Crystal record: Bi2RuTiO6 (R3)

Bi2RuTiO6 was derived from Bi2RuFeO6 (R3; itself made from BiFeO3 by substitution) by replacing Fe by Ti.

How was it computed?
PBEsol: plane-wave DFT (GPAW), gave the structure
HSE06: hybrid DFT (VASP), at the PBEsol geometry
MACE-MPA-0: machine-learned potential, relaxed for itself

Computing times, on virtual CPUs of a shared server
Method | k-points | One run
PBEsol (GPAW) | 8×8×8 | 3 min on 8 CPUs
r2SCAN (VASP) | 8×8×8 | not given
HSE06 (VASP) | 4×4×4 | not given
MACE-MPA-0 | n/a | under 1 s on 1 CPU
One run is the wall time to compute the 10-atom cell from scratch, at fixed geometry with those k-points, plus any analysis of its bands, orbitals and charges, which differs between methods.

The relaxed crystal lies within 0.1 Å of the higher symmetry R-3. In a test of crystals so near a higher symmetry, about one in twenty had stopped over 1 meV per atom short of its minimum. Spin-orbit coupling is left out of the properties listed below, though the crystal holds Bi. In PBEsol, the valence edge lies off the points of symmetry and was only roughly located, which at times puts the hole mass 10% or more off.

Where are the atoms?
The crystal is trigonal (R3). Its primitive cell in fractional coordinates:
a, b, c = 5.334, 5.334, 5.334 Å; α, β, γ = 64.78°, 64.78°, 64.78°
O 0.0575 0.8826 0.4324
O 0.8826 0.4324 0.0575
O 0.4324 0.0575 0.8826
O 0.5466 0.9954 0.3737
O 0.9954 0.3737 0.5466
O 0.3737 0.5466 0.9954
Ti 0.2165 0.2165 0.2165
Ru 0.7149 0.7149 0.7149
Bi 0.462 0.462 0.462
Bi 0.9722 0.9722 0.9722

Ti has 6 O at 1.96 to 1.98 Å; Bi has 6 O at 2.36 to 2.55 Å; Ru has 6 O at 2.07 to 2.08 Å.

What does the calculation predict?
Property | Method and value
Band gap (eV) | PBEsol gives 0.31, HSE06 gives 1.27
Formation energy (eV/atom) | PBEsol gives −1.606
Volume per atom (Å³) | PBEsol gives 11.85, MACE-MPA-0 gives 12.83
Harmonic-mean electron mass (m_e) | PBEsol gives 0.270
Harmonic-mean hole mass (m_e) | PBEsol gives 1.54

In PBEsol the gap is indirect; the valence edge is mainly Ru d; the conduction edge is mainly Bi p and O p.

What is known of its stability?
At 0 K, MACE-MPA-0 finds it unstable against strain.